Relaxed structures: WNi7

In WNi7, one Ni atom in 21 (site 3 of 3) was replaced by Mn, Co or Pd. All runs used one cell of 24 atoms, in which the atoms and the lattice relaxed.

WNi7 (P-6m2), relaxed in r2SCAN+rVV10:
{"group": "P-6m2", "cell": {"a": 4.991, "c": 4.051}, "sites": [["Ni", "1d", "1/3", "2/3", 0.5], ["Ni", "3j", 0.0025, 0.5013, 0], ["Ni", "3k", 0.3395, 0.1697, 0.5], ["W", "1a", 0, 0, 0]]}

WNi7 (P-6m2), relaxed in HISS:
{"group": "P-6m2", "cell": {"a": 4.982, "c": 4.034}, "sites": [["Ni", "1d", "1/3", "2/3", 0.5], ["Ni", "3j", 0.0024, 0.5012, 0], ["Ni", "3k", 0.336, 0.168, 0.5], ["W", "1a", 0, 0, 0]]}

Mn substituting for Ni (site 3 of 3) in WNi7 (P-6m2), 1 in 21, spin-polarized, relaxed in r2SCAN (doubtful: the cells may be in different spin or electronic states, so their differences needn't come from the stated change):
24
Lattice="-2.5142 4.3482 -4.1008 -2.5067 -4.3417 -4.0985 -5.0228 0.0033 4.1008" pbc="T T T"
Ni -3.778 0.745 -6.169
W -4.985 -0.023 -4.173
Ni -3.749 -2.174 -4.098
Ni -7.523 -0.015 -4.109
Ni -6.26 2.165 -4.114
Ni -3.771 2.167 -4.104
Ni -3.795 -3.592 -2.057
Ni -3.771 0.73 -2.051
Ni -5.033 2.903 -2.061
Ni -2.52 2.857 -2.07
Ni -6.241 -3.588 -2.029
Ni -7.538 -1.435 -2.038
Ni -5.025 -1.441 -2.048
Ni -2.516 -1.442 -2.049
Ni -1.294 0.741 -2.042
Mn -6.354 0.774 -2.049
Ni -6.269 -2.159 0.005
Ni -7.512 -0.003 0.016
Ni -2.498 -0.008 -0.001
W -0.002 0.001 0
Ni -6.255 2.181 0.011
Ni -3.77 2.177 0
W -4.979 -0.013 0.074
Ni -5.041 -1.443 2.071

Mn substituting for Ni (site 3 of 3) in WNi7 (P-6m2), 1 in 21, spin-polarized, relaxed in PBEsol:
24
Lattice="-2.517 4.3365 -4.0504 -2.4961 -4.3234 -4.0494 -5.014 0.0116 4.0504" pbc="T T T"
Ni -3.739 -2.158 -4.054
Ni -7.529 0.014 -4.047
W -5.013 0.009 -4.03
Ni -6.268 2.182 -4.044
Ni -3.777 2.179 -4.047
Ni -6.235 -3.585 -2.022
Ni -3.775 -3.589 -2.022
Ni -4.996 -1.468 -2.026
Ni -7.5 -1.405 -2.026
Ni -2.497 -1.441 -2.025
Ni -3.723 0.737 -2.024
Ni -1.276 0.74 -2.027
Ni -8.762 0.761 -2.028
Mn -6.315 0.764 -2.025
Ni -7.536 2.884 -2.021
Ni -5.029 2.874 -2.023
Ni -2.508 2.869 -2.028
Ni -6.272 -2.142 -0.003
Ni -7.52 0.013 -0.005
W -5.011 0.014 -0.02
Ni -2.497 -0.007 0.004
W -0.004 0.003 0
Ni -6.273 2.19 -0.002
Ni -3.776 2.18 0

Mn substituting for Ni (site 3 of 3) in WNi7 (P-6m2), 1 in 21, spin-polarized, relaxed in r2SCAN+rVV10 (doubtful: the cells may be in different spin or electronic states, so their differences needn't come from the stated change):
24
Lattice="-2.5064 4.3341 -4.0855 -2.4984 -4.3274 -4.0833 -5.0066 0.0036 4.0855" pbc="T T T"
W -4.971 -0.021 -4.154
Ni -3.737 -2.166 -4.082
Ni -7.5 -0.013 -4.093
Ni -6.241 2.159 -4.099
Ni -3.76 2.161 -4.088
Ni -8.77 0.747 -2.06
Ni -2.512 2.848 -2.061
Ni -5.016 2.894 -2.052
Ni -6.221 -3.576 -2.022
Ni -3.783 -3.58 -2.049
Ni -7.512 -1.43 -2.031
Ni -5.008 -1.438 -2.04
Ni -2.507 -1.438 -2.042
Ni -3.757 0.729 -2.043
Ni -1.29 0.739 -2.034
Mn -6.332 0.771 -2.042
Ni -7.531 2.894 -2.024
Ni -6.25 -2.152 0.005
Ni -7.489 -0.002 0.015
Ni -2.491 -0.008 -0.001
W -0.002 0.001 0
Ni -6.237 2.174 0.01
Ni -3.758 2.17 0
W -4.965 -0.012 0.07

Co substituting for Ni (site 3 of 3) in WNi7 (P-6m2), 1 in 21, relaxed in r2SCAN:
24
Lattice="-2.5111 4.3398 -4.0516 -2.5027 -4.3348 -4.0515 -5.0139 0.0048 4.0516" pbc="T T T"
Ni -3.746 -2.162 -4.054
Ni -2.517 -0.006 -4.061
Ni -7.531 0.003 -4.045
W -5.026 0.012 -4.016
Ni -3.776 2.181 -4.048
Ni -6.245 -3.605 -2.031
Ni -3.776 -3.604 -2.018
Ni -5.003 -1.486 -2.028
Ni -7.51 -1.431 -2.029
Ni -2.501 -1.446 -2.026
Ni -8.746 0.747 -2.023
Co -6.281 0.737 -2.026
Ni -3.717 0.741 -2.023
Ni -1.27 0.737 -2.033
Ni -7.523 2.866 -2.028
Ni -5.019 2.884 -2.022
Ni -2.503 2.876 -2.021
Ni -6.28 -2.155 -0.004
Ni -3.756 -2.152 0.009
W -5.026 0.011 -0.035
Ni -2.503 -0.009 0.003
W -0.002 0.001 0
Ni -6.271 2.186 -0.007
Ni -3.775 2.18 0

Co substituting for Ni (site 3 of 3) in WNi7 (P-6m2), 1 in 21, relaxed in PBEsol:
24
Lattice="-2.5047 4.3299 -4.0426 -2.4973 -4.3255 -4.0425 -5.0021 0.0042 4.0426" pbc="T T T"
Ni -2.51 -0.006 -4.051
Ni -3.738 -2.157 -4.045
Ni -7.512 0.002 -4.036
W -5.013 0.011 -4.01
Ni -3.767 2.176 -4.039
Ni -6.231 -3.597 -2.026
Ni -3.767 -3.596 -2.015
Ni -4.992 -1.482 -2.023
Ni -7.494 -1.428 -2.024
Ni -2.496 -1.443 -2.021
Ni -8.726 0.744 -2.019
Co -6.267 0.734 -2.021
Ni -3.71 0.739 -2.019
Ni -1.267 0.735 -2.028
Ni -7.505 2.86 -2.024
Ni -5.007 2.878 -2.018
Ni -2.498 2.869 -2.017
Ni -6.265 -2.151 -0.004
Ni -3.747 -2.149 0.009
W -5.013 0.01 -0.033
Ni -2.498 -0.009 0.002
W -0.002 0.001 0
Ni -6.255 2.18 -0.007
Ni -3.765 2.174 0

Co substituting for Ni (site 3 of 3) in WNi7 (P-6m2), 1 in 21, relaxed in r2SCAN+rVV10:
24
Lattice="-2.5029 4.3257 -4.0393 -2.4946 -4.3208 -4.0391 -4.9976 0.0047 4.0393" pbc="T T T"
Ni -3.734 -2.155 -4.042
Ni -7.507 0.003 -4.033
W -5.009 0.012 -4.005
Ni -2.509 -0.006 -4.048
Ni -3.764 2.174 -4.035
Ni -6.224 -3.593 -2.025
Ni -3.764 -3.591 -2.013
Ni -4.987 -1.482 -2.022
Ni -7.486 -1.426 -2.023
Ni -2.493 -1.441 -2.02
Ni -8.717 0.745 -2.017
Co -6.263 0.735 -2.02
Ni -3.705 0.739 -2.017
Ni -1.267 0.735 -2.027
Ni -7.498 2.856 -2.022
Ni -5.002 2.875 -2.016
Ni -2.495 2.865 -2.015
Ni -6.259 -2.148 -0.004
Ni -3.744 -2.145 0.009
W -5.009 0.011 -0.034
Ni -2.495 -0.009 0.003
W -0.002 0.001 0
Ni -6.25 2.179 -0.006
Ni -3.763 2.172 0

Co substituting for Ni (site 3 of 3) in WNi7 (P-6m2), 1 in 21, relaxed in HISS:
24
Lattice="-2.5077 4.3199 -4.0155 -2.4877 -4.3088 -4.016 -4.995 0.0118 4.0155" pbc="T T T"
Ni -4.985 -1.428 -6.017
Ni -6.253 0.729 -6.01
Ni -3.724 -2.151 -4.023
Ni -7.511 0.016 -4.009
W -5.01 0.021 -3.959
Ni -2.514 0.001 -4.03
Ni -3.771 2.174 -4.011
Ni -4.973 -1.464 -2.013
Ni -7.471 -1.403 -2.016
Ni -2.487 -1.437 -2.008
Co -6.24 0.73 -2.008
Ni -3.706 0.73 -2.003
Ni -8.727 0.753 -2.007
Ni -7.503 2.873 -2.009
Ni -5.008 2.863 -2
W -5.011 0.02 -0.057
Ni -6.256 -2.13 -0.005
Ni -3.746 -2.132 0.014
Ni -2.487 -0.008 0.007
W -0.002 0.001 0
Ni -6.257 2.188 -0.007
Ni -3.766 2.174 0
Ni -6.245 0.742 1.994
Ni -3.744 0.722 2.001

Co substituting for Ni (site 3 of 3) in WNi7 (P-6m2), 1 in 21, relaxed in HSE06:
24
Lattice="-2.5167 4.3402 -4.0375 -2.5002 -4.3305 -4.0373 -5.0171 0.0094 4.0375" pbc="T T T"
Ni -5.005 -1.439 -6.049
Ni -6.281 0.733 -6.044
Ni -2.524 -0.002 -4.05
Ni -3.743 -2.16 -4.042
Ni -7.542 0.012 -4.029
W -5.034 0.021 -3.984
Ni -3.785 2.185 -4.032
Ni -4.999 -1.476 -2.023
Ni -7.507 -1.42 -2.025
Ni -2.499 -1.444 -2.019
Co -6.269 0.732 -2.019
Ni -3.721 0.737 -2.015
Ni -8.762 0.753 -2.017
Ni -7.533 2.881 -2.02
Ni -5.024 2.881 -2.012
W -5.035 0.019 -0.053
Ni -6.285 -2.145 -0.005
Ni -3.76 -2.144 0.013
Ni -2.501 -0.009 0.005
W -0.003 0.002 0
Ni -6.281 2.195 -0.008
Ni -3.782 2.183 0
Ni -6.276 0.742 2.007
Ni -3.757 0.724 2.012

Pd substituting for Ni (site 3 of 3) in WNi7 (P-6m2), 1 in 21, relaxed in r2SCAN:
24
Lattice="-2.5141 4.3582 -4.096 -2.5178 -4.3609 -4.0967 -5.0313 -0.0018 4.096" pbc="T T T"
Ni -3.797 0.735 -6.155
Ni -3.765 -2.188 -4.09
Ni -7.567 -0.024 -4.141
W -4.999 -0.026 -4.14
Ni -3.786 2.173 -4.089
Ni -2.535 -0.031 -4.046
Ni -6.268 -3.611 -2.05
Ni -3.793 -3.624 -2.055
Ni -5.017 -1.503 -2.06
Ni -5.013 2.951 -2.061
Ni -7.58 -1.495 -2.035
Ni -2.51 -1.458 -2.048
Pd -6.326 0.745 -2.048
Ni -3.725 0.735 -2.036
Ni -1.276 0.736 -2.042
Ni -2.524 2.873 -2.046
Ni -3.758 -2.15 -0.05
Ni -6.293 -2.169 -0.008
W -4.994 -0.019 0.043
Ni -2.506 -0.006 -0.007
Ni -6.281 2.204 0.044
Ni -3.79 2.188 0
W -7.541 4.354 0
Ni -5.053 -1.44 2.058

Pd substituting for Ni (site 3 of 3) in WNi7 (P-6m2), 1 in 21, relaxed in PBEsol:
24
Lattice="-2.5083 4.3479 -4.085 -2.5116 -4.3502 -4.0854 -5.0196 -0.0017 4.085" pbc="T T T"
Ni -3.785 0.734 -6.138
Ni -3.757 -2.181 -4.079
Ni -7.548 -0.023 -4.126
W -4.99 -0.024 -4.126
Ni -3.776 2.17 -4.079
Ni -2.527 -0.029 -4.04
Ni -5.006 -1.498 -2.052
Ni -5.002 2.94 -2.055
Ni -6.253 -3.604 -2.043
Ni -3.783 -3.615 -2.048
Ni -7.559 -1.489 -2.031
Ni -2.505 -1.454 -2.043
Pd -6.309 0.743 -2.043
Ni -3.717 0.734 -2.033
Ni -1.273 0.734 -2.037
Ni -2.517 2.867 -2.042
Ni -6.279 -2.165 -0.006
Ni -3.75 -2.147 -0.046
W -4.985 -0.017 0.04
Ni -2.501 -0.006 -0.006
Ni -6.266 2.198 0.04
Ni -3.779 2.182 0
W -7.524 4.344 0
Ni -5.04 -1.439 2.052

Pd substituting for Ni (site 3 of 3) in WNi7 (P-6m2), 1 in 21, relaxed in r2SCAN+rVV10:
24
Lattice="-2.5058 4.344 -4.083 -2.5096 -4.3468 -4.0835 -5.0149 -0.0019 4.083" pbc="T T T"
Ni -3.784 0.734 -6.135
Ni -3.753 -2.181 -4.077
Ni -7.541 -0.023 -4.127
W -4.983 -0.026 -4.127
Ni -3.773 2.166 -4.076
Ni -2.525 -0.031 -4.034
Ni -5.001 -1.499 -2.053
Ni -4.997 2.941 -2.055
Ni -6.246 -3.599 -2.043
Ni -3.782 -3.611 -2.048
Ni -7.555 -1.489 -2.029
Ni -2.502 -1.453 -2.042
Pd -6.306 0.743 -2.042
Ni -3.712 0.734 -2.03
Ni -1.273 0.734 -2.035
Ni -2.516 2.862 -2.04
Ni -6.272 -2.163 -0.008
Ni -3.746 -2.144 -0.05
W -4.978 -0.018 0.043
Ni -2.498 -0.006 -0.007
Ni -6.26 2.196 0.044
Ni -3.777 2.181 0
W -7.516 4.339 0
Ni -5.037 -1.437 2.052

Pd substituting for Ni (site 3 of 3) in WNi7 (P-6m2), 1 in 21, relaxed in HISS:
24
Lattice="-2.5116 4.3375 -4.0631 -2.5028 -4.3349 -4.0658 -5.0122 0.0063 4.0631" pbc="T T T"
Ni -3.791 0.729 -6.108
Ni -3.749 -2.177 -4.061
Ni -7.552 -0.005 -4.108
W -4.969 -0.028 -4.112
Ni -3.784 2.163 -4.051
Ni -2.544 -0.025 -4.017
Ni -4.992 -1.478 -2.055
Ni -6.25 -3.591 -2.042
Ni -3.756 -3.607 -2.035
Ni -7.548 -1.481 -2.023
Ni -2.494 -1.45 -2.033
Pd -6.294 0.744 -2.033
Ni -3.718 0.727 -2.011
Ni -1.257 0.722 -2.031
Ni -4.994 2.943 -2.043
Ni -2.518 2.873 -2.023
Ni -6.268 -2.139 -0.015
Ni -3.753 -2.119 -0.048
W -4.963 -0.018 0.046
Ni -2.492 0 -0.005
Ni -6.274 2.208 0.043
Ni -3.787 2.186 0
W -7.516 4.339 0
Ni -5.029 -1.416 2.043

Pd substituting for Ni (site 3 of 3) in WNi7 (P-6m2), 1 in 21, relaxed in HSE06:
24
Lattice="-2.5197 4.3567 -4.086 -2.5146 -4.3555 -4.0878 -5.0328 0.0038 4.086" pbc="T T T"
Ni -3.804 0.731 -6.141
Ni -3.765 -2.185 -4.082
Ni -7.578 -0.012 -4.13
W -4.994 -0.027 -4.132
Ni -3.795 2.174 -4.076
Ni -2.548 -0.027 -4.04
Ni -6.275 -3.61 -2.051
Ni -5.014 -1.488 -2.062
Ni -5.014 2.953 -2.055
Ni -3.777 -3.624 -2.048
Ni -7.579 -1.49 -2.033
Ni -2.507 -1.456 -2.044
Pd -6.322 0.746 -2.044
Ni -3.733 0.731 -2.026
Ni -1.265 0.727 -2.04
Ni -2.526 2.884 -2.037
Ni -6.295 -2.155 -0.012
Ni -3.765 -2.135 -0.048
W -4.989 -0.017 0.044
Ni -2.505 -0.003 -0.006
Ni -6.293 2.213 0.042
Ni -3.799 2.193 0
W -7.546 4.356 0
Ni -5.05 -1.427 2.053
